ScZnAlSn (Pmmm)

This crystal was modelled from ScAgAlSn (Pmmm) by replacing Ag by Zn.

The geometry is from r2SCAN (our DFT code, 500 eV cutoff) under symmetry constraints. Values from the hybrid HSE06 (our DFT code), PBEsol (our DFT code) and the machine-learned potential SevenNet-l3i5 follow a separate relaxation.

Computing times, on virtual CPUs of a shared AMD EPYC server
Method | k-points | One run
r2SCAN (our DFT code) | 9×8×8 | 44 s on 1 CPU
r2SCAN (VASP) | 9×8×8 | not given
PBEsol (our DFT code) | 9×8×8 | 25 s on 1 CPU
revTPSS (VASP) | 9×8×8 | not given
OFR2 (VASP) | 9×8×8 | not given
HSE06 (our DFT code) | 7×7×7 | 46 s on 2 CPUs
HSE12s (our DFT code) | 7×7×7 | 40 s on 2 CPUs
SevenNet-l3i5 | n/a | under 1 s on 1 CPU
One run is the wall time to compute the 4-atom cell from scratch, at fixed geometry with those k-points, plus any analysis of its bands, orbitals and charges, which differs between methods.

The Fermi velocity is from interpolated bands, which at times puts it 10 to 20% too low. HSE06 tends to make a metal's bands too wide and its moments too large, so a GGA is often nearer to measurement. The density of states is a broadened average over interpolated bands, and can be 20% or more from the value at the Fermi level itself.

{"space_group": "Pmmm (No. 47)", "abc_angstrom": [4.176, 4.211, 4.233], "angles": [90, 90, 90], "sites": [["Al", "1f", 0.5, 0.5, 0], ["Sc", "1a", 0, 0, 0], ["Zn", "1g", 0, 0.5, 0.5], ["Sn", "1d", 0.5, 0, 0.5]]}

At 0 K, PBEsol finds no imaginary vibration at the zone centre.

Property | r2SCAN | HSE06 | PBEsol | SevenNet-l3i5
Formation energy (eV/atom) | −0.373 | −0.383 | −0.409 | −0.396
Volume per atom (Å³) | 18.61 | 18.86 | 18.25 | 19.04
Bulk modulus (GPa) | 80 | 76 | 80 | 67
Density of states at E_F (states/eV per atom) | 0.39 | 0.38 | 0.43 | n/a
Shear modulus (GPa) | 46 | 42 | 45 | 26
Debye temperature from elasticity (K) | 353 | 340 | 350 | 268
Highest phonon at Γ (cm⁻¹) | n/a | 288 | 296 | 229
Mean Fermi velocity (10⁵ m/s) | 6.6 | 6.2 | 6.2 | n/a

It has no band gap in r2SCAN. It has none in HSE06 or HSE12s either.